Relaxed structures: GeS

Sheets with different numbers of (100) layers were taken from layered GeS, stacked as in the bulk. Each sheet stands free in vacuum, and its atoms and in-plane lattice relaxed.

A sheet of GeS (Pnma), 4 layers, relaxed in rVV10:
16
Lattice="3.7255 0 0 0 4.4075 0 0 0 31.9088" pbc="T T F"
Ge 2.794 3.847 6.555
S 0.931 2.206 6.789
S 2.794 4.402 8.949
Ge 0.931 1.634 9.2
Ge 2.794 2.816 11.909
S 0.931 0.031 12.189
S 2.794 2.234 14.33
Ge 0.931 0.61 14.611
Ge 2.794 3.798 17.298
S 0.931 2.173 17.578
S 2.794 4.376 19.72
Ge 0.931 1.592 20
Ge 2.794 2.774 22.709
S 0.931 0.006 22.959
S 2.794 2.202 25.12
Ge 0.931 0.56 25.353
